Relaxed structures: ZnAl2O4

In ZnAl2O4, one Zn atom in 4 was replaced by Li or Mg. All runs used one cell of 28 atoms, in which the atoms and the lattice relaxed.

ZnAl2O4 (Fd-3m), relaxed in LDA (VASP):
{"group": "Fd-3m", "origin": 2, "cell": {"a": 8.026}, "sites": [["Al", "16c", 0, 0, 0], ["O", "32e", 0.0138, 0.0138, 0.2362], ["Zn", "8b", 0.125, 0.125, 0.625]]}

Li substituting for Zn in ZnAl2O4 (Fd-3m), 1 in 4, spin-polarized, relaxed in LDA (VASP):
{"group": "P-4m2", "cell": {"a": 5.658, "c": 8.008}, "sites": [["Al", "4j", 0, 0.2489, 0.3716], ["Al", "4k", 0.2452, 0.5, 0.1235], ["Li", "1a", 0, 0, 0], ["O", "4j", 0, 0.2241, 0.6101], ["O", "4j", 0, 0.2769, 0.1396], ["O", "4k", 0.2236, 0.5, 0.3627], ["O", "4k", 0.2787, 0.5, 0.8877], ["Zn", "1c", 0.5, 0.5, 0.5], ["Zn", "2g", 0, 0.5, 0.7517]]}

Mg substituting for Zn in ZnAl2O4 (Fd-3m), 1 in 4, relaxed in LDA (VASP):
{"group": "P-4m2", "cell": {"a": 5.677, "c": 8.029}, "sites": [["Al", "4j", 0, 0.2505, 0.3748], ["Al", "4k", 0.2491, 0.5, 0.1255], ["Mg", "1a", 0, 0, 0], ["O", "4j", 0, 0.2222, 0.6112], ["O", "4j", 0, 0.2772, 0.139], ["O", "4k", 0.2226, 0.5, 0.3616], ["O", "4k", 0.2774, 0.5, 0.8888], ["Zn", "1c", 0.5, 0.5, 0.5], ["Zn", "2g", 0, 0.5, 0.749]]}
